Relaxed structures: PdCu

A uniaxial stress strained PdCu along [110]. Positive strain is tensile. The atoms and the rest of the lattice relaxed, so that the only stress is the imposed one.

PdCu (Pm-3m), -2% uniaxial strain along [110], relaxed in PBEsol (our DFT code):
{"group": "Cmmm", "cell": {"a": 4.105, "b": 4.151, "c": 3.039}, "sites": [["Cu", "2a", 0, 0, 0], ["Pd", "2c", 0, 0.5, 0.5]]}

PdCu (Pm-3m), -2% uniaxial strain along [110], relaxed in LDA (VASP):
{"group": "Cmmm", "cell": {"a": 4.067, "b": 4.115, "c": 3.01}, "sites": [["Cu", "2a", 0, 0, 0], ["Pd", "2c", 0, 0.5, 0.5]]}

PdCu (Pm-3m), -2% uniaxial strain along [110], relaxed in r2SCAN (our DFT code):
{"group": "Cmmm", "cell": {"a": 4.13, "b": 4.184, "c": 3.051}, "sites": [["Cu", "2a", 0, 0, 0], ["Pd", "2c", 0, 0.5, 0.5]]}

PdCu (Pm-3m), -1% uniaxial strain along [110], relaxed in PBEsol (our DFT code):
{"group": "Cmmm", "cell": {"a": 4.147, "b": 4.171, "c": 2.998}, "sites": [["Cu", "2a", 0, 0, 0], ["Pd", "2c", 0, 0.5, 0.5]]}

PdCu (Pm-3m), -1% uniaxial strain along [110], relaxed in LDA (VASP):
{"group": "Cmmm", "cell": {"a": 4.109, "b": 4.135, "c": 2.969}, "sites": [["Cu", "2a", 0, 0, 0], ["Pd", "2c", 0, 0.5, 0.5]]}

PdCu (Pm-3m), -1% uniaxial strain along [110], relaxed in r2SCAN (our DFT code):
{"group": "Cmmm", "cell": {"a": 4.172, "b": 4.2, "c": 3.013}, "sites": [["Cu", "2a", 0, 0, 0], ["Pd", "2c", 0, 0.5, 0.5]]}

PdCu (Pm-3m), +1% uniaxial strain along [110], relaxed in PBEsol (our DFT code):
{"group": "Cmmm", "cell": {"a": 4.205, "b": 4.231, "c": 2.929}, "sites": [["Cu", "2a", 0, 0, 0], ["Pd", "2c", 0, 0.5, 0.5]]}

PdCu (Pm-3m), +1% uniaxial strain along [110], relaxed in LDA (VASP):
{"group": "Cmmm", "cell": {"a": 4.164, "b": 4.192, "c": 2.903}, "sites": [["Cu", "2a", 0, 0, 0], ["Pd", "2c", 0, 0.5, 0.5]]}

PdCu (Pm-3m), +1% uniaxial strain along [110], relaxed in r2SCAN (our DFT code):
{"group": "Cmmm", "cell": {"a": 4.227, "b": 4.256, "c": 2.949}, "sites": [["Cu", "2a", 0, 0, 0], ["Pd", "2c", 0, 0.5, 0.5]]}

PdCu (Pm-3m), +2% uniaxial strain along [110], relaxed in PBEsol (our DFT code):
{"group": "Cmmm", "cell": {"a": 4.22, "b": 4.273, "c": 2.898}, "sites": [["Cu", "2a", 0, 0, 0], ["Pd", "2c", 0, 0.5, 0.5]]}

PdCu (Pm-3m), +2% uniaxial strain along [110], relaxed in LDA (VASP):
{"group": "Cmmm", "cell": {"a": 4.179, "b": 4.233, "c": 2.872}, "sites": [["Cu", "2a", 0, 0, 0], ["Pd", "2c", 0, 0.5, 0.5]]}

PdCu (Pm-3m), +2% uniaxial strain along [110], relaxed in PBE (SIESTA):
{"group": "Cmmm", "cell": {"a": 4.298, "b": 4.35, "c": 2.947}, "sites": [["Cu", "2a", 0, 0, 0], ["Pd", "2c", 0, 0.5, 0.5]]}

PdCu (Pm-3m), +2% uniaxial strain along [110], other dimensions held, relaxed in PBEsol (our DFT code):
{"group": "Cmmm", "cell": {"a": 4.189, "b": 4.273, "c": 2.962}, "sites": [["Cu", "2a", 0, 0, 0], ["Pd", "2c", 0, 0.5, 0.5]]}

PdCu (Pm-3m), +2% uniaxial strain along [110], other dimensions held, relaxed in LDA (VASP):
{"group": "Cmmm", "cell": {"a": 4.15, "b": 4.233, "c": 2.935}, "sites": [["Cu", "2a", 0, 0, 0], ["Pd", "2c", 0, 0.5, 0.5]]}

PdCu (Pm-3m), +2% uniaxial strain along [110], other dimensions held, relaxed in r2SCAN (our DFT code):
{"group": "Cmmm", "cell": {"a": 4.214, "b": 4.298, "c": 2.98}, "sites": [["Cu", "2a", 0, 0, 0], ["Pd", "2c", 0, 0.5, 0.5]]}
